Relaxed structures: CsYZnSe3

In CsYZnSe3, one Se atom in 18 (4-fold site) was replaced by N, Sb or Bi. All runs used one cell of 36 atoms, in which the atoms and the lattice relaxed.

N substituting for Se (4-fold site) in CsYZnSe3 (Cmcm), 1 in 18, spin-polarized, relaxed in r2SCAN:
{"group": "Amm2", "cell": {"a": 10.772, "b": 12.364, "c": 16.092}, "sites": [["Cs", "2a", 0, 0, 0.0721], ["Cs", "2b", 0.5, 0, 0.5948], ["Cs", "4d", 0, 0.1659, 0.5729], ["Cs", "4e", 0.5, 0.1635, 0.094], ["N", "2b", 0.5, 0, 0.3167], ["Se", "2a", 0, 0, 0.385], ["Se", "4c", 0.1917, 0, 0.7151], ["Se", "4c", 0.3087, 0, 0.9489], ["Se", "4d", 0, 0.1693, 0.885], ["Se", "4e", 0.5, 0.1711, 0.7791], ["Se", "8f", 0.1949, 0.165, 0.214], ["Se", "8f", 0.3063, 0.167, 0.4511], ["Y", "4c", 0.2867, 0, 0.3267], ["Y", "8f", 0.2512, 0.1681, 0.8317], ["Zn", "2a", 0, 0, 0.7939], ["Zn", "2b", 0.5, 0, 0.8692], ["Zn", "4d", 0, 0.1578, 0.2922], ["Zn", "4e", 0.5, 0.1452, 0.3768]]}

N substituting for Se (4-fold site) in CsYZnSe3 (Cmcm), 1 in 18, spin-polarized, relaxed in PBEsol:
{"group": "Amm2", "cell": {"a": 10.619, "b": 12.176, "c": 15.814}, "sites": [["Cs", "2a", 0, 0, 0.0739], ["Cs", "2b", 0.5, 0, 0.5925], ["Cs", "4d", 0, 0.1657, 0.5743], ["Cs", "4e", 0.5, 0.163, 0.0931], ["N", "2b", 0.5, 0, 0.3148], ["Se", "2a", 0, 0, 0.3877], ["Se", "4c", 0.1921, 0, 0.7134], ["Se", "4c", 0.3081, 0, 0.9507], ["Se", "4d", 0, 0.1693, 0.8884], ["Se", "4e", 0.5, 0.1715, 0.7761], ["Se", "8f", 0.1952, 0.1654, 0.2119], ["Se", "8f", 0.3052, 0.1673, 0.4529], ["Y", "4c", 0.2857, 0, 0.3267], ["Y", "8f", 0.251, 0.1682, 0.8318], ["Zn", "2a", 0, 0, 0.7956], ["Zn", "2b", 0.5, 0, 0.8679], ["Zn", "4d", 0, 0.1588, 0.2933], ["Zn", "4e", 0.5, 0.1479, 0.3747]]}

Sb substituting for Se (4-fold site) in CsYZnSe3 (Cmcm), 1 in 18, relaxed in r2SCAN:
{"group": "Amm2", "cell": {"a": 10.961, "b": 12.52, "c": 16.307}, "sites": [["Cs", "2a", 0, 0, 0.0774], ["Cs", "2b", 0.5, 0, 0.5917], ["Cs", "4d", 0, 0.168, 0.5784], ["Cs", "4e", 0.5, 0.1752, 0.0806], ["Sb", "2b", 0.5, 0, 0.2585], ["Se", "2a", 0, 0, 0.3923], ["Se", "4c", 0.189, 0, 0.7195], ["Se", "4c", 0.3106, 0, 0.9481], ["Se", "4d", 0, 0.1664, 0.8893], ["Se", "4e", 0.5, 0.1656, 0.7792], ["Se", "8f", 0.1881, 0.1645, 0.2212], ["Se", "8f", 0.3113, 0.1674, 0.4487], ["Y", "4c", 0.2457, 0, 0.3392], ["Y", "8f", 0.2514, 0.1662, 0.8342], ["Zn", "2a", 0, 0, 0.7972], ["Zn", "2b", 0.5, 0, 0.8693], ["Zn", "4d", 0, 0.1681, 0.299], ["Zn", "4e", 0.5, 0.159, 0.3653]]}

Sb substituting for Se (4-fold site) in CsYZnSe3 (Cmcm), 1 in 18, relaxed in PBEsol:
{"group": "Amm2", "cell": {"a": 10.777, "b": 12.348, "c": 16.068}, "sites": [["Cs", "2a", 0, 0, 0.0794], ["Cs", "2b", 0.5, 0, 0.5899], ["Cs", "4d", 0, 0.168, 0.5804], ["Cs", "4e", 0.5, 0.1746, 0.0787], ["Sb", "2b", 0.5, 0, 0.2554], ["Se", "2a", 0, 0, 0.3954], ["Se", "4c", 0.1894, 0, 0.718], ["Se", "4c", 0.3103, 0, 0.9491], ["Se", "4d", 0, 0.1666, 0.8926], ["Se", "4e", 0.5, 0.1664, 0.7757], ["Se", "8f", 0.189, 0.1639, 0.2199], ["Se", "8f", 0.3106, 0.1678, 0.4503], ["Y", "4c", 0.2468, 0, 0.3394], ["Y", "8f", 0.2512, 0.1663, 0.8339], ["Zn", "2a", 0, 0, 0.7993], ["Zn", "2b", 0.5, 0, 0.8667], ["Zn", "4d", 0, 0.1674, 0.3008], ["Zn", "4e", 0.5, 0.1594, 0.3643]]}

Bi substituting for Se (4-fold site) in CsYZnSe3 (Cmcm), 1 in 18, relaxed in r2SCAN:
{"group": "Amm2", "cell": {"a": 10.967, "b": 12.535, "c": 16.358}, "sites": [["Bi", "2b", 0.5, 0, 0.253], ["Cs", "2a", 0, 0, 0.0778], ["Cs", "2b", 0.5, 0, 0.5919], ["Cs", "4d", 0, 0.1685, 0.579], ["Cs", "4e", 0.5, 0.1775, 0.0778], ["Se", "2a", 0, 0, 0.3931], ["Se", "4c", 0.1889, 0, 0.7199], ["Se", "4c", 0.3107, 0, 0.9478], ["Se", "4d", 0, 0.1663, 0.8893], ["Se", "4e", 0.5, 0.1652, 0.7794], ["Se", "8f", 0.1883, 0.1638, 0.2221], ["Se", "8f", 0.3112, 0.1676, 0.4487], ["Y", "4c", 0.2446, 0, 0.3409], ["Y", "8f", 0.2513, 0.1662, 0.8342], ["Zn", "2a", 0, 0, 0.7975], ["Zn", "2b", 0.5, 0, 0.869], ["Zn", "4d", 0, 0.1681, 0.2993], ["Zn", "4e", 0.5, 0.16, 0.3654]]}

Bi substituting for Se (4-fold site) in CsYZnSe3 (Cmcm), 1 in 18, relaxed in PBEsol:
{"group": "Amm2", "cell": {"a": 10.785, "b": 12.363, "c": 16.124}, "sites": [["Bi", "2b", 0.5, 0, 0.2501], ["Cs", "2a", 0, 0, 0.0799], ["Cs", "2b", 0.5, 0, 0.5901], ["Cs", "4d", 0, 0.1686, 0.581], ["Cs", "4e", 0.5, 0.1766, 0.0756], ["Se", "2a", 0, 0, 0.3962], ["Se", "4c", 0.1892, 0, 0.7184], ["Se", "4c", 0.3105, 0, 0.9486], ["Se", "4d", 0, 0.1664, 0.8925], ["Se", "4e", 0.5, 0.1661, 0.7759], ["Se", "8f", 0.1891, 0.1631, 0.2209], ["Se", "8f", 0.3105, 0.168, 0.4502], ["Y", "4c", 0.2457, 0, 0.3411], ["Y", "8f", 0.2511, 0.1663, 0.8339], ["Zn", "2a", 0, 0, 0.7996], ["Zn", "2b", 0.5, 0, 0.8663], ["Zn", "4d", 0, 0.1674, 0.3013], ["Zn", "4e", 0.5, 0.1604, 0.3645]]}
